Relaxed structures: V5Cr

One point defect at a time was put into V5Cr: V vacancy (site 1 of 3); V-on-Cr antisite. The perfect cell has 24 atoms. Its lattice was held, and the atoms relaxed.

A neutral V vacancy (site 1 of 3) in V5Cr (Cmmm), 24-atom cell, relaxed in r2SCAN:
{"group": "C2/m", "cell": {"a": 7.181, "b": 12.89, "c": 7.181, "beta": 111.35}, "sites": [["Cr", "4i", 0.1199, 0, 0.3677], ["Cr", "4i", 0.1311, 0.5, 0.8778], ["V", "2d", 0, 0.5, 0.5], ["V", "4g", 0, 0.338, 0], ["V", "4h", 0, 0.158, 0.5], ["V", "4i", 0.2453, 0.5, 0.2529], ["V", "8j", 0.1203, 0.1607, 0.8832], ["V", "8j", 0.1241, 0.3313, 0.3727], ["V", "8j", 0.2445, 0.3377, 0.744]]}

A neutral V vacancy (site 1 of 3) in V5Cr (Cmmm), 24-atom cell, relaxed in PBEsol:
{"group": "C2/m", "cell": {"a": 7.172, "b": 12.464, "c": 7.172, "beta": 109.42}, "sites": [["Cr", "4i", 0.123, 0, 0.3692], ["Cr", "4i", 0.1292, 0.5, 0.8754], ["V", "2d", 0, 0.5, 0.5], ["V", "4g", 0, 0.3363, 0], ["V", "4h", 0, 0.1586, 0.5], ["V", "4i", 0.2478, 0.5, 0.2505], ["V", "8j", 0.1181, 0.1572, 0.8859], ["V", "8j", 0.1264, 0.3328, 0.3704], ["V", "8j", 0.2421, 0.3367, 0.7435]]}

A neutral V-on-Cr antisite in V5Cr (Cmmm), 24-atom cell, relaxed in r2SCAN:
{"group": "C2/m", "cell": {"a": 7.181, "b": 12.89, "c": 7.181, "beta": 111.35}, "sites": [["Cr", "2d", 0, 0.5, 0.5], ["Cr", "4i", 0.25, 0.5, 0.2493], ["V", "2a", 0, 0, 0], ["V", "4g", 0, 0.3306, 0], ["V", "4h", 0, 0.1696, 0.5], ["V", "4i", 0.1195, 0.5, 0.8727], ["V", "4i", 0.1272, 0, 0.3807], ["V", "8j", 0.124, 0.3392, 0.3756], ["V", "8j", 0.1273, 0.1619, 0.8729], ["V", "8j", 0.2475, 0.1682, 0.2488]]}

A neutral V-on-Cr antisite in V5Cr (Cmmm), 24-atom cell, relaxed in PBEsol:
{"group": "C2/m", "cell": {"a": 7.172, "b": 12.464, "c": 7.172, "beta": 109.42}, "sites": [["Cr", "2a", 0, 0, 0], ["Cr", "4i", 0.2498, 0.5, 0.2502], ["V", "2d", 0, 0.5, 0.5], ["V", "4g", 0, 0.3317, 0], ["V", "4h", 0, 0.1678, 0.5], ["V", "4i", 0.121, 0, 0.3737], ["V", "4i", 0.1263, 0.5, 0.8788], ["V", "8j", 0.1244, 0.1616, 0.876], ["V", "8j", 0.127, 0.3367, 0.3726], ["V", "8j", 0.2483, 0.3332, 0.7487]]}
